Relaxed structures: CoPdNi

In CoPdNi, every Pd atom was replaced by Mn, Fe, Cu or Pt. Each began in the structure of CoPdNi, and the atoms and the lattice relaxed within its symmetry.

CoCuNi (P3m1), held on the lattice of CoPdNi, spin-polarized, relaxed in PBEsol (VASP):
{"group": "P3m1", "cell": {"a": 2.591, "c": 6.195}, "sites": [["Co", "1b", "1/3", "2/3", 0.6756], ["Cu", "1c", "2/3", "1/3", 0.3328], ["Ni", "1a", 0, 0, 0.9916]]}
